Trigonal Ca2BiTaO6 from first principles

The starting structure is a calculated one from the Alexandria database (agm002174541).

Method
r2SCAN: meta-GGA DFT (our DFT code), gave the structure
HSE06: hybrid DFT (VASP), at the r2SCAN geometry
PBEsol: plane-wave DFT (our DFT code), relaxed for itself

Computing times, on virtual CPUs of a shared Intel Xeon server
Method | k-points | One run
r2SCAN (our DFT code) | 5×5×5 | 50 s on 1 CPU
PBEsol (our DFT code) | 5×5×5 | 22 s on 1 CPU
MS0 (VASP) | 5×5×5 | not given
r2SCAN+D3(BJ)-ATM (our DFT code) | 5×5×5 | 28 s on 1 CPU
M11 (VASP) | 3×3×3 | not given
HSE06 (VASP) | 3×3×3 | not given
HSE06+BSE (VASP) | 5×5×5 | not given
One run is the wall time to compute the 10-atom cell from scratch, at fixed geometry with those k-points, plus any analysis of its bands, orbitals and charges, which differs between methods. The time of a method with +BSE in its name includes its semilocal bands and screening, but not the run whose gap it borrows.

Spin-orbit coupling is left out of the properties listed below, though the crystal holds Bi. A static permittivity above about 25 can be sensitive to the pseudopotential for Ta. Programs then differ by 10 to 40%, and two that agree can share an error.

Properties
Band gap (eV): r2SCAN gives 2.74, HSE06 gives 3.44, PBEsol gives 2.35
Formation energy (eV/atom): r2SCAN gives −2.747, PBEsol gives −2.605
Volume per atom (Å³): r2SCAN gives 14.06, PBEsol gives 13.95
Mean static permittivity: r2SCAN gives 108.6, PBEsol gives 73.1
Bulk modulus (GPa): PBEsol gives 134
Harmonic-mean electron mass (m_e): r2SCAN gives 0.839, PBEsol gives 0.819

In r2SCAN the gap is direct; the valence edge is mainly O p; the conduction edge is mainly Bi p and Ta d. M11 typically makes a semiconductor's gap 4.2 eV too wide. The hybrid M11 in the program VASP disagrees on the band gap, giving 8.59 eV. Excitons were added by the Bethe-Salpeter equation (HSE06+BSE, in VASP), on r2SCAN bands moved rigidly to the gap of HSE06. The equation's k-mesh and limited bands can put its refractive index 5% off, or 10% near the absorption edge. HSE06's gap is often 1 to 3 eV too narrow in a wide-gap crystal, and about 1 eV in a thin film, which puts the excitons too low by as much, and an index up to 15% too high. In HSE06+BSE, the mean refractive index at 589 nm is 2.46.

Stability
At 0 K, r2SCAN finds no imaginary vibration at the zone centre.

Structure
The crystal is trigonal (R-3). Its primitive cell in extended XYZ format, in Å:
10
Lattice="2.9332 1.6935 4.7189 -2.9332 1.6935 4.7189 0 -3.387 4.7189" pbc="T T T"
O -0.67 1.457 8.266
O 0.67 -1.457 5.891
O -0.927 -1.309 8.266
O 0.927 1.309 5.891
O 1.597 -0.148 8.266
O -1.597 0.148 5.891
Ca 0 0 3.908
Ca 0 0 10.248
Ta 0 0 7.078
Bi 0 0 0